Relaxed structures: K2TeOF4

Hydrostatic pressure was applied to K2TeOF4. The atoms and the lattice relaxed at each pressure.

K2TeOF4 (Cmcm), unstable to distortion according to a learned potential, relaxed in PBEsol (VASP):
{"group": "Cmcm", "cell": {"a": 6.295, "b": 13.72, "c": 6.622}, "sites": [["F", "16h", 0.2386, 0.111, 0.5328], ["K", "4c", 0, 0.2485, 0.25], ["K", "4c", 0, 0.4327, 0.75], ["O", "4c", 0, 0.2389, 0.75], ["Te", "4c", 0, 0.107, 0.75]]}

K2TeOF4 (Cmcm), at 1.5 GPa, relaxed in r2SCAN (VASP):
{"group": "Cmcm", "cell": {"a": 6.174, "b": 12.994, "c": 6.55}, "sites": [["F", "16h", 0.2426, 0.1103, 0.5331], ["K", "4c", 0, 0.2428, 0.25], ["K", "4c", 0, 0.4468, 0.75], ["O", "4c", 0, 0.2419, 0.75], ["Te", "4c", 0, 0.1041, 0.75]]}

K2TeOF4 (Cmcm), at 1.5 GPa, relaxed in PBEsol (VASP):
{"group": "Cmcm", "cell": {"a": 6.199, "b": 13.142, "c": 6.543}, "sites": [["F", "16h", 0.2422, 0.11, 0.5315], ["K", "4c", 0, 0.2446, 0.25], ["K", "4c", 0, 0.4438, 0.75], ["O", "4c", 0, 0.2424, 0.75], ["Te", "4c", 0, 0.105, 0.75]]}

K2TeOF4 (Cmcm), at 3 GPa, relaxed in r2SCAN (VASP):
{"group": "Cmcm", "cell": {"a": 6.122, "b": 12.712, "c": 6.485}, "sites": [["F", "16h", 0.2439, 0.1105, 0.5316], ["K", "4c", 0, 0.2411, 0.25], ["K", "4c", 0, 0.4511, 0.75], ["O", "4c", 0, 0.244, 0.75], ["Te", "4c", 0, 0.1033, 0.75]]}

K2TeOF4 (Cmcm), at 3 GPa, relaxed in PBEsol (VASP):
{"group": "Cmcm", "cell": {"a": 6.14, "b": 12.8, "c": 6.472}, "sites": [["F", "16h", 0.2439, 0.1101, 0.5299], ["K", "4c", 0, 0.2424, 0.25], ["K", "4c", 0, 0.4495, 0.75], ["O", "4c", 0, 0.2448, 0.75], ["Te", "4c", 0, 0.1039, 0.75]]}

K2TeOF4 (Cmcm), at 4.5 GPa, relaxed in r2SCAN (VASP):
{"group": "Cmcm", "cell": {"a": 6.082, "b": 12.491, "c": 6.426}, "sites": [["F", "16h", 0.2448, 0.1108, 0.5302], ["K", "4c", 0, 0.2401, 0.25], ["K", "4c", 0, 0.4543, 0.75], ["O", "4c", 0, 0.2457, 0.75], ["Te", "4c", 0, 0.1027, 0.75]]}

K2TeOF4 (Cmcm), at 4.5 GPa, relaxed in PBEsol (VASP):
{"group": "Cmcm", "cell": {"a": 6.096, "b": 12.546, "c": 6.408}, "sites": [["F", "16h", 0.2449, 0.1104, 0.5282], ["K", "4c", 0, 0.2411, 0.25], ["K", "4c", 0, 0.4534, 0.75], ["O", "4c", 0, 0.2466, 0.75], ["Te", "4c", 0, 0.1031, 0.75]]}
